Relaxed structures: VW

Films of VW with (001) faces were cut to different thicknesses. Each has the bulk's composition, and bare surfaces. Indices refer to the conventional cell of the ordered crystal (Imma). On the cubic axes of the simpler crystal in which V and W aren't told apart, (001) is of the type {110}. The in-plane lattice was held at the bulk's, and all atoms relaxed.

VW (Imma), relaxed in r2SCAN (VASP):
{"group": "Imma", "cell": {"a": 3.084, "b": 4.306, "c": 8.768}, "sites": [["V", "4e", 0, 0.25, 0.8755], ["W", "4e", 0, 0.25, 0.3754]]}

VW (Imma), relaxed in PBEsol (GPAW):
{"group": "Imma", "cell": {"a": 3.064, "b": 4.297, "c": 8.691}, "sites": [["V", "4e", 0, 0.25, 0.1248], ["W", "4e", 0, 0.25, 0.6243]]}

The (001) surface of VW (Imma), 4.3 Å film, relaxed in r2SCAN (VASP):
4
Lattice="4.3063 0 0 0 3.0843 0 0 0 15.1697" pbc="T T F"
W 3.23 0 6.578
V 1.077 1.542 6.578
W 1.077 0 8.591
V 3.23 1.542 8.592

The (001) surface of VW (Imma), 4.3 Å film, relaxed in PBEsol (GPAW):
4
Lattice="4.2973 0 0 0 3.0639 0 0 0 15.1697" pbc="T T F"
W 3.223 0 6.585
V 1.074 1.532 6.588
W 1.074 0 8.584
V 3.223 1.532 8.581

The (001) surface of VW (Imma), 8.7 Å film, relaxed in r2SCAN (VASP):
8
Lattice="4.3063 0 0 0 3.0843 0 0 0 19.5153" pbc="T T F"
W 3.23 0 6.531
V 1.077 1.542 6.547
W 1.077 0 8.648
V 3.23 1.542 8.66
V 3.23 0 10.855
W 1.077 1.542 10.867
V 1.077 0 12.968
W 3.23 1.542 12.985

The (001) surface of VW (Imma), 8.7 Å film, relaxed in PBEsol (GPAW):
8
Lattice="4.2973 0 0 0 3.0639 0 0 0 19.5153" pbc="T T F"
W 3.223 0 6.556
V 1.074 1.532 6.57
W 1.074 0 8.656
V 3.223 1.532 8.669
V 3.223 0 10.846
W 1.074 1.532 10.859
V 1.074 0 12.945
W 3.223 1.532 12.96

The (001) surface of VW (Imma), 13.0 Å film, relaxed in r2SCAN (VASP):
12
Lattice="4.3063 0 0 0 3.0843 0 0 0 23.8608" pbc="T T F"
W 3.23 0 6.512
V 1.077 1.542 6.531
W 1.077 0 8.637
V 3.23 1.542 8.64
V 3.23 0 10.838
W 1.077 1.542 10.848
V 1.077 0 13.023
W 3.23 1.542 13.012
W 3.23 0 15.223
V 1.077 1.542 15.22
W 1.077 0 17.349
V 3.23 1.542 17.329

The (001) surface of VW (Imma), 13.0 Å film, relaxed in PBEsol (GPAW):
12
Lattice="4.2973 0 0 0 3.0639 0 0 0 23.8608" pbc="T T F"
W 3.223 0 6.556
V 1.074 1.532 6.573
W 1.074 0 8.662
V 3.223 1.532 8.667
V 3.223 0 10.844
W 1.074 1.532 10.857
V 1.074 0 13.016
W 3.223 1.532 13.004
W 3.223 0 15.199
V 1.074 1.532 15.194
W 1.074 0 17.305
V 3.223 1.532 17.288

The (001) surface of VW (Imma), 17.4 Å film, relaxed in r2SCAN (VASP):
16
Lattice="4.3063 0 0 0 3.0843 0 0 0 28.2064" pbc="T T F"
W 3.23 0 6.49
V 1.077 1.542 6.508
W 1.077 0 8.616
V 3.23 1.542 8.617
V 3.23 0 10.81
W 1.077 1.542 10.824
V 1.077 0 13
W 3.23 1.542 13
W 3.23 0 15.207
V 1.077 1.542 15.207
W 1.077 0 17.383
V 3.23 1.542 17.397
V 3.23 0 19.59
W 1.077 1.542 19.591
V 1.077 0 21.699
W 3.23 1.542 21.716

The (001) surface of VW (Imma), 17.4 Å film, relaxed in PBEsol (GPAW):
16
Lattice="4.2973 0 0 0 3.0639 0 0 0 28.2064" pbc="T T F"
W 3.223 0 6.553
V 1.074 1.532 6.57
W 1.074 0 8.662
V 3.223 1.532 8.664
V 3.223 0 10.837
W 1.074 1.532 10.854
V 1.074 0 13.012
W 3.223 1.532 13.008
W 3.223 0 15.199
V 1.074 1.532 15.194
W 1.074 0 17.352
V 3.223 1.532 17.37
V 3.223 0 19.542
W 1.074 1.532 19.544
V 1.074 0 21.636
W 3.223 1.532 21.653
